Computed properties of Na9NTe3 (Pm-3m)

This crystal was derived from Li9NS3 (Pm-3m) by replacing S by Te, then replacing Li by Na.

Method
PBEsol: plane-wave DFT (VASP), gave the structure
HSE06: hybrid DFT (VASP), at the PBEsol geometry
PET-MAD-S 1.6: machine-learned potential, relaxed for itself
r2SCAN: meta-GGA DFT (VASP), relaxed for itself

Computing times, on virtual CPUs of a shared Intel Xeon server
Method | k-points | One run
PBEsol (VASP) | 5×5×5 | 2.3 min on 1 CPU
r2SCAN (VASP) | 5×5×5 | 3.4 min on 4 CPUs
HSE06 (VASP) | 3×3×3 | 3 min on 16 CPUs
PET-MAD-S 1.6 | n/a | under 1 s on 1 CPU
One run is the wall time to compute the 13-atom cell from scratch, at fixed geometry with those k-points, plus any analysis of its bands, orbitals and charges, which differs between methods.

Spin-orbit coupling is left out of the properties listed below, though the crystal holds Te.

Structure
{"space_group": "Pm-3m (No. 221)", "abc_angstrom": [6.912, 6.912, 6.912], "angles": [90, 90, 90], "sites": [["Na", "1a", 0, 0, 0], ["Na", "8g", 0.2888, 0.2888, 0.2888], ["N", "1b", 0.5, 0.5, 0.5], ["Te", "3d", 0, 0, 0.5]]}

Properties
Property | PBEsol | HSE06 | PET-MAD-S 1.6 | r2SCAN
Band gap (eV) | 0.72 | 1.56 | n/a | 1.19
Formation energy (eV/atom) | −0.555 | n/a | −0.745 | n/a
Volume per atom (Å³) | 25.40 | n/a | 25.42 | 25.45
Bulk modulus (GPa) | 25 | n/a | 23 | n/a
Shear modulus (GPa) | 14 | n/a | 16 | n/a
Debye temperature from elasticity (K) | 245 | n/a | 255 | n/a

In PBEsol the gap is nearly direct; the valence edge is mainly N p; the conduction edge is mainly Na s and Te s.

Stability
At 0 K, PET-MAD-S 1.6 finds no imaginary vibration at the zone centre.